Computed properties of H2InF5 (P1)

H2InF5 was built from H2GaCl5 (P1) by replacing Ga by In, then replacing Cl by F.

Structure relaxed by r2SCAN+D3(BJ) in our DFT code. Also run on that structure: the hybrid HSE06+D3(BJ) (VASP) and LDA (GPAW). Relaxed separately: rVV10 (our DFT code).

Computing times, on virtual CPUs of a shared Intel Xeon server
Method | k-points | One run
r2SCAN+D3(BJ) (our DFT code) | 7×5×5 | 3.5 min on 1 CPU
rVV10 (our DFT code) | 7×5×5 | 2 min on 1 CPU
LDA (GPAW) | 7×5×5 | not given
HSE06+D3(BJ) (VASP) | 4×3×3 | not given
One run is the wall time to compute the 8-atom cell from scratch, at fixed geometry with those k-points, plus any analysis of its bands, orbitals and charges, which differs between methods.

The cell's proportions changed by 97% as it relaxed.

Band gap (eV): r2SCAN+D3(BJ) gives 5.53, HSE06+D3(BJ) gives 6.96, rVV10 gives 4.17, LDA gives 4.47
Formation energy (eV/atom): r2SCAN+D3(BJ) gives −2.186, rVV10 gives −2.033
Volume per atom (Å³): r2SCAN+D3(BJ) gives 11.77, rVV10 gives 12.10
Bulk modulus (GPa): rVV10 gives 29
Harmonic-mean electron mass (m_e): r2SCAN+D3(BJ) gives 0.589, rVV10 gives 0.577
Shear modulus (GPa): rVV10 gives 14
Highest TO phonon at Γ (cm⁻¹): r2SCAN+D3(BJ) gives 2989, rVV10 gives 2759

In r2SCAN+D3(BJ) the gap is indirect; the valence edge is mainly F p; the conduction edge is mainly In s.

At 0 K, r2SCAN+D3(BJ) finds no imaginary vibration at the zone centre.

The crystal is triclinic (P1). Its primitive cell in extended XYZ format, in Å:
8
Lattice="3.9861 -0.7824 -0.3582 1.0997 6.227 0.5418 1.4176 1.4104 3.7077" pbc="T T T"
H 4.321 5.719 3.456
H 5.257 2.977 2.445
F 1.99 3.017 3.246
F 2.116 4.142 0.301
F 2.329 -0.042 0.711
F 4.58 3.778 1.992
F 5.536 6.178 2.801
In 1.349 6.102 1.164

In has 7 F at 2.07 to 2.27 Å.